Relaxed structures: SnZrS2

Hydrostatic pressure was applied to SnZrS2. The atoms and the lattice relaxed at each pressure.

SnZrS2 (R-3m), unstable to distortion according to a learned potential, relaxed in PBEsol (VASP):
{"group": "R-3m", "cell": {"a": 3.464, "c": 24.824}, "sites": [["S", "6c", 0, 0, 0.2308], ["Sn", "3a", 0, 0, 0], ["Zr", "3b", 0, 0, 0.5]]}

SnZrS2 (R-3m), at 0.5 GPa, relaxed in PBEsol (VASP):
{"group": "R-3m", "cell": {"a": 3.455, "c": 24.711}, "sites": [["S", "6c", 0, 0, 0.2312], ["Sn", "3a", 0, 0, 0], ["Zr", "3b", 0, 0, 0.5]]}

SnZrS2 (R-3m), at 1 GPa, relaxed in PBEsol (VASP):
{"group": "R-3m", "cell": {"a": 3.446, "c": 24.607}, "sites": [["S", "6c", 0, 0, 0.2316], ["Sn", "3a", 0, 0, 0], ["Zr", "3b", 0, 0, 0.5]]}

SnZrS2 (R-3m), at 2 GPa, relaxed in PBEsol (VASP):
{"group": "R-3m", "cell": {"a": 3.429, "c": 24.426}, "sites": [["S", "6c", 0, 0, 0.2323], ["Sn", "3a", 0, 0, 0], ["Zr", "3b", 0, 0, 0.5]]}
